Computed properties of HfAlGe (Cmcm)

The starting structure is a calculated one from the Alexandria database (agm005613853).

How was it computed?
r2SCAN: meta-GGA DFT (VASP), gave the structure
PBEsol: plane-wave DFT (GPAW), relaxed for itself
PET-OMat-S: machine-learned potential, relaxed for itself
LAK: meta-GGA DFT (VASP), relaxed for itself

Computing times, on virtual CPUs of a shared Intel Xeon server
Method | k-points | One run
r2SCAN (VASP) | 10×10×10 | not given
r2SCAN (GPAW) | 10×10×10 | 5.1 min on 8 CPUs
PBEsol (GPAW) | 10×10×10 | 3.6 min on 2 CPUs
LAK (VASP) | 10×10×10 | not given
HSE06 (VASP) | 8×8×8 | not given
PET-OMat-S | n/a | under 1 s on 1 CPU
One run is the wall time to compute the 6-atom cell from scratch, at fixed geometry with those k-points, plus any analysis of its bands, orbitals and charges, which differs between methods. HSE06 (VASP) takes its exact exchange from every second k-point along each axis.

The density of states is a broadened average over interpolated bands, and can be 20% or more from the value at the Fermi level itself.

Where are the atoms?
The crystal is orthorhombic (Cmcm). Its primitive cell in extended XYZ format, in Å:
6
Lattice="-0.9959 3.7109 0 0 0 3.8213 6.4771 3.7274 0" pbc="T T T"
Al 2.475 4.642 2.866
Al 3.006 2.796 0.955
Ge 0.518 2.128 2.866
Ge 4.963 5.31 0.955
Hf 5.178 3.379 2.866
Hf 0.304 4.06 0.955

What is known of its stability?
At 0 K, PET-OMat-S finds no imaginary vibration in a supercell of 24 atoms.

What does the calculation predict?
Property | r2SCAN | PBEsol | PET-OMat-S | LAK
Formation energy (eV/atom) | −0.459 | −0.500 | −0.451 | −0.374
Volume per atom (Å³) | 17.67 | 17.50 | 18.05 | 18.11
Bulk modulus (GPa) | n/a | n/a | 108 | n/a
Density of states at E_F (states/eV per atom) | 0.40 | 0.43 | n/a | 0.40

It has no band gap in r2SCAN, and the states at the Fermi level are mainly Hf d. It has none in HSE06 either.